Relaxed structures: In2PAs

The amount of Si in In2PAs was varied, by putting it in place of one As atom in cells of 28 and 16 atoms. In each cell the atoms and the lattice relaxed.

Si substituting for As in In2PAs (R-3m), 14.3% Si, relaxed in r2SCAN (VASP):
{"group": "R-3", "cell": {"a": 10.365, "c": 19.708}, "sites": [["As", "18f", 0.0499, 0.2396, 0.1664], ["In", "6c", 0, 0, 0.2537], ["In", "18f", 0.0468, 0.2378, 0.9202], ["In", "18f", 0.0475, 0.2376, 0.4121], ["P", "3a", 0, 0, 0], ["P", "18f", 0.047, 0.2389, 0.6682], ["Si", "3b", 0, 0, 0.5]]}

Si substituting for As in In2PAs (R-3m), 14.3% Si, relaxed in PBEsol (VASP):
{"group": "R-3", "cell": {"a": 10.294, "c": 19.592}, "sites": [["As", "18f", 0.0502, 0.8107, 0.6667], ["In", "6c", 0, 0, 0.2458], ["In", "18f", 0.0467, 0.8104, 0.9121], ["In", "18f", 0.0473, 0.8093, 0.4203], ["P", "3b", 0, 0, 0.5], ["P", "18f", 0.0471, 0.8079, 0.168], ["Si", "3a", 0, 0, 0]]}

Si substituting for As in In2PAs (R-3m), 25% Si, relaxed in r2SCAN (VASP):
{"group": "R-3m", "cell": {"a": 7.852, "c": 19.63}, "sites": [["As", "9e", 0, 0.5, 0], ["In", "6c", 0, 0, 0.2464], ["In", "18h", 0.0003, 0.5001, 0.2459], ["P", "3b", 0, 0, 0.5], ["P", "9d", 0, 0.5, 0.5], ["Si", "3a", 0, 0, 0]]}

Si substituting for As in In2PAs (R-3m), 25% Si, relaxed in PBEsol (VASP):
{"group": "R-3m", "cell": {"a": 7.791, "c": 19.532}, "sites": [["As", "9e", 0, 0.5, 0], ["In", "6c", 0, 0, 0.2459], ["In", "18h", 0.0003, 0.5001, 0.7542], ["P", "3b", 0, 0, 0.5], ["P", "9d", 0, 0.5, 0.5], ["Si", "3a", 0, 0, 0]]}
